Relaxed structures: ZrCo2Al

Films of ZrCo2Al with (110) faces were cut to different thicknesses. Each has the bulk's composition, and bare surfaces. The in-plane lattice was held at the bulk's, and all atoms relaxed.

The (110) surface of ZrCo2Al (Fm-3m), 4.2 Å film, spin-polarized, relaxed in PBEsol:
8
Lattice="4.2404 0 0 0 5.9968 0 0 0 15.1202" pbc="T T F"
Zr 2.12 2.998 6.382
Al 2.12 0 6.576
Co 0 1.269 6.715
Co 0 4.728 6.715
Co 2.12 1.73 8.405
Co 2.12 4.267 8.405
Al 0 2.998 8.544
Zr 0 0 8.739

The (110) surface of ZrCo2Al (Fm-3m), 6.4 Å film, spin-polarized, relaxed in PBEsol:
12
Lattice="4.2404 0 0 0 5.9968 0 0 0 17.2404" pbc="T T F"
Zr 2.12 2.998 6.43
Al 2.12 0 6.491
Co 0 1.429 6.67
Co 0 4.567 6.67
Zr 0 0 8.62
Co 2.12 1.602 8.62
Al 0 2.998 8.62
Co 2.12 4.395 8.62
Co 0 1.429 10.571
Co 0 4.567 10.571
Al 2.12 0 10.749
Zr 2.12 2.998 10.81

The (110) surface of ZrCo2Al (Fm-3m), 8.5 Å film, spin-polarized, relaxed in PBEsol:
16
Lattice="4.2404 0 0 0 5.9968 0 0 0 19.3606" pbc="T T F"
Zr 2.12 2.998 6.425
Al 2.12 0 6.487
Co 0 1.396 6.69
Co 0 4.601 6.69
Co 2.12 1.542 8.57
Al 0 2.998 8.574
Co 2.12 4.454 8.57
Zr 0 0 8.674
Zr 2.12 2.998 10.686
Al 2.12 0 10.787
Co 0 1.456 10.791
Co 0 4.541 10.791
Co 2.12 1.603 12.671
Co 2.12 4.394 12.671
Zr 0 0 12.936
Al 0 2.998 12.874

The (110) surface of ZrCo2Al (Fm-3m), 10.6 Å film, spin-polarized, relaxed in PBEsol:
20
Lattice="4.2404 0 0 0 5.9968 0 0 0 21.4808" pbc="T T F"
Zr 2.12 2.998 6.422
Al 2.12 0 6.499
Co 0 1.412 6.696
Co 0 4.585 6.696
Co 2.12 1.557 8.601
Al 0 2.998 8.586
Co 2.12 4.44 8.601
Zr 0 0 8.663
Al 2.12 0 10.74
Co 0 1.529 10.74
Zr 2.12 2.998 10.74
Co 0 4.468 10.74
Zr 0 0 12.818
Co 2.12 1.557 12.88
Al 0 2.998 12.895
Co 2.12 4.44 12.88
Co 0 1.412 14.784
Co 0 4.585 14.784
Al 2.12 0 14.981
Zr 2.12 2.998 15.058
